Relaxed structures: VTaNbC3

In VTaNbC3, every Ta atom was replaced by Mo or W. Each began in the structure of VTaNbC3, and the atoms and the lattice relaxed within its symmetry.

VTaNbC3 (Imm2), relaxed in r2SCAN:
{"group": "Imm2", "cell": {"a": 3.099, "b": 4.39, "c": 9.284}, "sites": [["C", "2b", 0, 0.5, 0.3313], ["C", "2b", 0, 0.5, 0.6729], ["C", "2b", 0, 0.5, 0.996], ["Nb", "2a", 0, 0, 0.9976], ["Ta", "2a", 0, 0, 0.6676], ["V", "2a", 0, 0, 0.3346]]}

VMoNbC3 (Imm2), relaxed in PBEsol:
{"group": "Imm2", "cell": {"a": 3.043, "b": 4.321, "c": 9.128}, "sites": [["C", "2b", 0, 0.5, 0.3311], ["C", "2b", 0, 0.5, 0.6756], ["C", "2b", 0, 0.5, 0.9924], ["Mo", "2a", 0, 0, 0.6662], ["Nb", "2a", 0, 0, 0.0013], ["V", "2a", 0, 0, 0.3333]]}

VWNbC3 (Imm2), relaxed in PBEsol:
{"group": "Imm2", "cell": {"a": 3.048, "b": 4.321, "c": 9.142}, "sites": [["C", "2b", 0, 0.5, 0.3295], ["C", "2b", 0, 0.5, 0.6752], ["C", "2b", 0, 0.5, 0.9947], ["Nb", "2a", 0, 0, 0.9995], ["V", "2a", 0, 0, 0.3348], ["W", "2a", 0, 0, 0.6663]]}
